Crystal record: RhNiCuAl (Pmmm)

This crystal was modelled from PtNiCuAl (Pmmm; itself made from NiAl by substitution) by replacing Pt by Rh.

How was it computed?
VASP relaxed the cell in r2SCAN, with PBE PAW potentials (Al, Ni, Cu, Rh_pv), a 500 eV cutoff, Gaussian smearing of 0.1 eV. That geometry also served for the hybrid HSE06 (VASP). A copy was also relaxed with the machine-learned potential PET-OMat-S.

Computing times, on virtual CPUs of a shared Intel Xeon server
Method | k-points | One run
r2SCAN (VASP) | 11×11×12 | not given
r2SCAN (GPAW) | 11×11×12 | 7.1 min on 8 CPUs
revTPSS (VASP) | 11×11×12 | not given
HSE06 (VASP) | 10×10×10 | not given
PET-OMat-S | n/a | under 1 s on 1 CPU
One run is the wall time to compute the 4-atom cell from scratch, at fixed geometry with those k-points, plus any analysis of its bands, orbitals and charges, which differs between methods. HSE06 (VASP) takes its exact exchange from every second k-point along each axis.

The cell's proportions changed by 28% as it relaxed. The properties listed below are for a state with no moment on Ni. HSE06 tends to make a metal's bands too wide and its moments too large, so a GGA is often nearer to measurement. The density of states is a broadened average over interpolated bands, and can be 20% or more from the value at the Fermi level itself.

What does the calculation predict?
Property | r2SCAN | HSE06 | PET-OMat-S
Formation energy (eV/atom) | −0.481 | n/a | −0.456
Volume per atom (Å³) | 12.19 | n/a | 12.49
Bulk modulus (GPa) | n/a | n/a | 177
Density of states at E_F (states/eV per atom) | 0.42 | 0.22 | n/a

It has no band gap in r2SCAN, and the states at the Fermi level are mainly Ni d, Rh d and Cu d. It has none in HSE06 either. RPA@r2SCAN in the program VASP has no result, as it didn't converge within the allowed steps.

What is known of its stability?
At 0 K, optPBE-vdW in the program VASP finds no imaginary vibration at the zone centre, though PET-OMat-S finds it unstable, with imaginary vibration in a supercell of 64 atoms (down to 32i cm⁻¹).

Where are the atoms?
data_RhNiCuAl
_symmetry_space_group_name_H-M 'Pmmm'
_symmetry_Int_Tables_number 47
_cell_length_a 2.972
_cell_length_b 4.004
_cell_length_c 4.098
_cell_angle_alpha 90
_cell_angle_beta 90
_cell_angle_gamma 90
loop_
_atom_site_label
_atom_site_fract_x
_atom_site_fract_y
_atom_site_fract_z
Al1 0.5 0 0.5
Ni1 0 0 0
Cu1 0.5 0.5 0
Rh1 0 0.5 0.5